Crystal record: TaNbRu2 (Cmmm)

The starting structure is that of TaRu (P4/mmm), with 1/2 of the Ta replaced by Nb in one ordered arrangement.

Structure relaxed by PBEsol in a DFT program. Relaxed separately: the machine-learned potential MACE-MPA-0 and r2SCAN.

Computing times, on virtual CPUs of a shared Intel Xeon (Granite Rapids) server
Method | k-points | One run
PBEsol | 8×8×12 | 59 s on 1 CPU
r2SCAN | 8×8×12 | 95 s on 1 CPU
MACE-MPA-0 | n/a | under 1 s on 1 CPU
One run is the wall time to compute the 4-atom cell from scratch, at fixed geometry with those k-points, plus any analysis of its bands, orbitals and charges, which differs between methods.

A machine-learned potential finds that this structure, once disturbed, distorts and gains at least 30 meV per atom. The density of states is a broadened average over interpolated bands, and can be 20% or more from the value at the Fermi level itself. The Fermi velocity is from interpolated bands, which at times puts it 10 to 20% too low.

Orthorhombic, Cmmm (No. 65), with a = 6.066 Å, b = 6.742 Å, c = 3.029 Å
Nb 2d (0, 0, 1/2)
Ru 4e (1/4, 1/4, 0)
Ta 2c (0, 1/2, 1/2)

Property | PBEsol | MACE-MPA-0 | r2SCAN
Formation energy (eV/atom) | −0.234 | −0.253 | −0.292
Volume per atom (Å³) | 15.48 | 16.06 | 15.75
Bulk modulus (GPa) | n/a | 214 | n/a
Density of states at E_F (states/eV per atom) | 1.10 | n/a | 1.04
Highest phonon at Γ (cm⁻¹) | 226 | 200 | n/a
Mean Fermi velocity (10⁵ m/s) | 4.4 | n/a | 4.5

It has no band gap in PBEsol, and the states at the Fermi level are mainly Ru d and Nb d.

At 0 K, PBEsol finds it unstable, with imaginary vibration at the zone centre (down to 142i cm⁻¹).